Computed properties of Ca2LaYGa4Si4 (C2/m)

This crystal was modelled from CaLaAl2Si2 (P-3m1) by replacing 50% of the La by Y in an ordered pattern, then replacing Al by Ga.

How was it computed?
The geometry is from r2SCAN (our DFT code, 500 eV cutoff) under symmetry constraints. Values from the hybrid HSE06 (our DFT code), PBEsol (our DFT code) and the machine-learned potential MACE-MPA-0 follow a separate relaxation.

Computing times, on virtual CPUs of a shared AMD EPYC server
Method | k-points | One run
r2SCAN (our DFT code) | 7×7×7 | 3.4 min on 1 CPU
r2SCAN (VASP) | 7×7×7 | not given
PBEsol (our DFT code) | 7×7×7 | 2.1 min on 1 CPU
r2SCAN+SOC (our DFT code) | 7×7×7 | 4.7 min on 6 CPUs
HSE06 (our DFT code) | 7×7×7 | 1.7 min on 16 CPUs
MACE-MPA-0 | n/a | under 1 s on 1 CPU
One run is the wall time to compute the 12-atom cell from scratch, at fixed geometry with those k-points, plus any analysis of its bands, orbitals and charges, which differs between methods.

HSE06 tends to make a metal's bands too wide and its moments too large, so a GGA is often nearer to measurement. The density of states is a broadened average over interpolated bands, and can be 20% or more from the value at the Fermi level itself.

Where are the atoms?
data_Ca2LaYGa4Si4
_symmetry_space_group_name_H-M 'C2/m'
_symmetry_Int_Tables_number 12
_cell_length_a 19.163
_cell_length_b 4.087
_cell_length_c 7.086
_cell_angle_alpha 90
_cell_angle_beta 111.62
_cell_angle_gamma 90
loop_
_atom_site_label
_atom_site_fract_x
_atom_site_fract_y
_atom_site_fract_z
Ga1 0.1381 0 0.8071
Ga2 0.6364 0 0.3012
Si1 0.1154 0 0.4463
Si2 0.3899 0 0.0537
Ca1 0.2506 0 0.2501
Y1 0 0 0
La1 0 0.5 0.5

What does the calculation predict?
Property | r2SCAN | HSE06 | PBEsol | MACE-MPA-0
Formation energy (eV/atom) | −0.623 | −0.580 | −0.593 | −0.553
Volume per atom (Å³) | 21.49 | 21.61 | 20.75 | 21.60
Bulk modulus (GPa) | n/a | n/a | 64 | 64
Density of states within 0.4 eV of E_F (states/eV per atom) | 0.33 | 0.29 | 0.36 | n/a
Shear modulus (GPa) | n/a | n/a | 45 | 42
Debye temperature from elasticity (K) | n/a | n/a | 372 | 363

It has no band gap in r2SCAN. It has none in HSE06 either.

What is known of its stability?
At 0 K, PBEsol finds no imaginary vibration at the zone centre.